Relaxed structures: Hf2CN

In Hf2CN, one C atom in 7 was replaced by B, O or P. All runs used one cell of 28 atoms, in which the atoms and the lattice relaxed.

B substituting for C in Hf2CN (R-3m), 1 in 7, relaxed in PBEsol (VASP):
{"group": "R-3", "cell": {"a": 8.539, "c": 15.809}, "sites": [["B", "3b", 0, 0, 0.5], ["C", "18f", 0.0466, 0.2368, 0.1667], ["Hf", "6c", 0, 0, 0.2489], ["Hf", "18f", 0.0475, 0.2378, 0.9155], ["Hf", "18f", 0.0481, 0.2403, 0.4168], ["N", "3a", 0, 0, 0], ["N", "18f", 0.049, 0.2391, 0.667]]}

O substituting for C in Hf2CN (R-3m), 1 in 7, relaxed in PBEsol (VASP):
{"group": "R-3", "cell": {"a": 8.503, "c": 15.738}, "sites": [["C", "18f", 0.0493, 0.2408, 0.1671], ["Hf", "6c", 0, 0, 0.2479], ["Hf", "18f", 0.0473, 0.2456, 0.4154], ["Hf", "18f", 0.0475, 0.2378, 0.9153], ["N", "3a", 0, 0, 0], ["N", "18f", 0.0459, 0.2369, 0.6662], ["O", "3b", 0, 0, 0.5]]}

P substituting for C in Hf2CN (R-3m), 1 in 7, relaxed in PBEsol (VASP):
{"group": "R-3", "cell": {"a": 8.61, "c": 15.898}, "sites": [["C", "18f", 0.0459, 0.2364, 0.167], ["Hf", "6c", 0, 0, 0.2485], ["Hf", "18f", 0.0457, 0.2362, 0.9148], ["Hf", "18f", 0.048, 0.2534, 0.4134], ["N", "3a", 0, 0, 0], ["N", "18f", 0.0521, 0.2398, 0.6661], ["P", "3b", 0, 0, 0.5]]}
